Relaxed structures: CaAg4Bi2

One point defect at a time was put into CaAg4Bi2: Ca-on-Bi antisite; Bi interstitial. The perfect cell has 28 atoms. Its lattice was held, and the atoms relaxed.

A neutral Ca-on-Bi antisite in CaAg4Bi2 (R-3m), 28-atom cell, relaxed in PBE:
{"group": "R3m", "cell": {"a": 9.719, "c": 24.469}, "sites": [["Ag", "3a", 0, 0, 0.0574], ["Ag", "3a", 0, 0, 0.3754], ["Ag", "3a", 0, 0, 0.6652], ["Ag", "3a", 0, 0, 0.9397], ["Ag", "9b", 0.0059, 0.503, 0.6381], ["Ag", "9b", 0.1671, 0.3343, 0.6855], ["Ag", "9b", 0.1761, 0.3523, 0.391], ["Ag", "9b", 0.1828, 0.3655, 0.2717], ["Bi", "3a", 0, 0, 0.2589], ["Bi", "9b", 0.1688, 0.3375, 0.0922], ["Bi", "9b", 0.175, 0.3501, 0.5544], ["Ca", "3a", 0, 0, 0.5042], ["Ca", "3a", 0, 0, 0.7881], ["Ca", "9b", 0.1969, 0.3939, 0.8375]]}

A neutral Bi interstitial in CaAg4Bi2 (R-3m), 28-atom cell, relaxed in PBE:
29
Lattice="9.7191 0 0 4.8595 -8.417 0 -4.8595 2.8057 -8.1565" pbc="T T T"
Ca 0.013 -5.412 -8.119
Ca 0.097 2.634 -8.115
Ca -2.075 -1.106 -7.933
Ca 2.27 -1.11 -7.829
Bi 5.029 0.098 -6.639
Bi 2.611 -4.214 -6.549
Bi 7.251 -3.993 -6.456
Ag 0.146 -2.779 -6.294
Ag 2.688 1.623 -5.951
Bi -0.029 0.244 -5.897
Ag 4.825 -2.637 -5.633
Ag 1.998 -6.6 -5.01
Ag 2.507 -1.342 -4.75
Ag 4.786 -5.296 -4.635
Ag 6.886 -1.097 -4.523
Ag 9.466 -4.997 -4.374
Ag -0.136 -1.96 -3.689
Ag 4.55 0.44 -3.647
Ag 2.312 -3.894 -3.517
Ag 7.094 -3.828 -3.472
Ag 1.62 1.003 -3.444
Ag -1.061 0.68 -3.126
Ag 4.772 -2.389 -2.639
Bi 11.416 -6.263 -1.832
Bi 8.241 -6.106 -1.658
Bi 4.952 -5.365 -1.687
Bi 2.248 -1.371 -1.699
Bi 7.465 -1.485 -1.6
Ag 9.828 -3.621 -1.498
